Relaxed structures: Ti5Ta

In Ti5Ta, every Ti atom was replaced by V, Mn, Zr or Hf. Each began in the structure of Ti5Ta, and the atoms and the lattice relaxed within its symmetry.

Ti5Ta (P-62m), relaxed in r2SCAN+rVV10:
{"group": "P-62m", "cell": {"a": 5.063, "c": 4.687}, "sites": [["Ta", "1a", 0, 0, 0], ["Ti", "2c", "1/3", "2/3", 0], ["Ti", "3g", 0, 0.3312, 0.5]]}

V5Ta (P-62m), unstable to distortion according to a learned potential, relaxed in PBEsol:
{"group": "P-62m", "cell": {"a": 4.578, "c": 4.683}, "sites": [["Ta", "1a", 0, 0, 0], ["V", "2c", "1/3", "2/3", 0], ["V", "3g", 0, 0.3543, 0.5]]}

V5Ta (P-62m), unstable to distortion according to a learned potential, relaxed in r2SCAN+rVV10:
{"group": "P-62m", "cell": {"a": 4.603, "c": 4.699}, "sites": [["Ta", "1a", 0, 0, 0], ["V", "2c", "1/3", "2/3", 0], ["V", "3g", 0, 0.3547, 0.5]]}

Mn5Ta (P-62m), spin-polarized, relaxed in PBEsol:
{"group": "P-62m", "cell": {"a": 4.447, "c": 4.131}, "sites": [["Mn", "2c", "1/3", "2/3", 0], ["Mn", "3g", 0, 0.3763, 0.5], ["Ta", "1a", 0, 0, 0]]}

Mn5Ta (P-62m), spin-polarized, relaxed in r2SCAN+rVV10:
{"group": "P-62m", "cell": {"a": 4.838, "c": 4.52}, "sites": [["Mn", "2c", "1/3", "2/3", 0], ["Mn", "3g", 0, 0.339, 0.5], ["Ta", "1a", 0, 0, 0]]}

Zr5Ta (P-62m), unstable to distortion according to a learned potential, relaxed in r2SCAN+rVV10:
{"group": "P-62m", "cell": {"a": 5.504, "c": 5.087}, "sites": [["Ta", "1a", 0, 0, 0], ["Zr", "2c", "1/3", "2/3", 0], ["Zr", "3g", 0, 0.3171, 0.5]]}

Hf5Ta (P-62m), relaxed in r2SCAN:
{"group": "P-62m", "cell": {"a": 5.466, "c": 5.01}, "sites": [["Hf", "2c", "1/3", "2/3", 0], ["Hf", "3g", 0, 0.3207, 0.5], ["Ta", "1a", 0, 0, 0]]}

Hf5Ta (P-62m), relaxed in r2SCAN+rVV10:
{"group": "P-62m", "cell": {"a": 5.444, "c": 4.993}, "sites": [["Hf", "2c", "1/3", "2/3", 0], ["Hf", "3g", 0, 0.321, 0.5], ["Ta", "1a", 0, 0, 0]]}

Zr5Ta (P-62m), held on the lattice of Ti5Ta, relaxed in r2SCAN:
{"group": "P-62m", "cell": {"a": 5.077, "c": 4.7}, "sites": [["Ta", "1a", 0, 0, 0], ["Zr", "2c", "1/3", "2/3", 0], ["Zr", "3g", 0, 0.3221, 0.5]]}

Zr5Ta (P-62m), held on the lattice of Ti5Ta, relaxed in r2SCAN+rVV10:
{"group": "P-62m", "cell": {"a": 5.063, "c": 4.687}, "sites": [["Ta", "1a", 0, 0, 0], ["Zr", "2c", "1/3", "2/3", 0], ["Zr", "3g", 0, 0.3223, 0.5]]}
